Computed properties of La2In3Sn2Pb (Pmmm)

This crystal was built from Na2In3Pb3 (Pmmm; itself made from NaPb3 by substitution) by replacing 66.7% of the Pb by Sn in an ordered pattern, then replacing Na by La.

How was it computed?
GPAW relaxed the cell in PBE, with GPAW's PBE PAW data sets, plane waves to 550 eV, Gaussian smearing of 0.1 eV. A copy was also relaxed with the machine-learned potential PET-MAD-S 1.6.

Computing times, on virtual CPUs of a shared server
Method | k-points | One run
PBE (GPAW) | 8×8×4 | 5.8 min on 8 CPUs
PET-MAD-S 1.6 | n/a | under 1 s on 1 CPU
One run is the wall time to compute the 8-atom cell from scratch, at fixed geometry with those k-points, plus any analysis of its bands, orbitals and charges, which differs between methods.

The density of states is a broadened average over interpolated bands, and can be 20% or more from the value at the Fermi level itself.

Where are the atoms?
The crystal is orthorhombic (Pmmm). Its primitive cell in POSCAR format:
La2In3Sn2Pb
1.0
4.8952 0 0
0 4.8234 0
0 0 9.4999
La In Sn Pb
2 3 2 1
Direct
0 0 0.7505
0 0 0.2495
0.5 0.5 0.7571
0.5 0 0
0.5 0.5 0.2429
0 0.5 0
0.5 0 0.5
0 0.5 0.5

What does the calculation predict?
Method | Formation energy (eV/atom) | Volume per atom (Å³) | Bulk modulus (GPa) | Density of states at E_F (states/eV per atom)
PBE | −0.527 | 28.04 | n/a | 0.59
PET-MAD-S 1.6 | −0.610 | 27.16 | 43 | n/a

It has no band gap in PBE.

What is known of its stability?
At 0 K, PET-MAD-S 1.6 finds no imaginary vibration in a supercell of 32 atoms.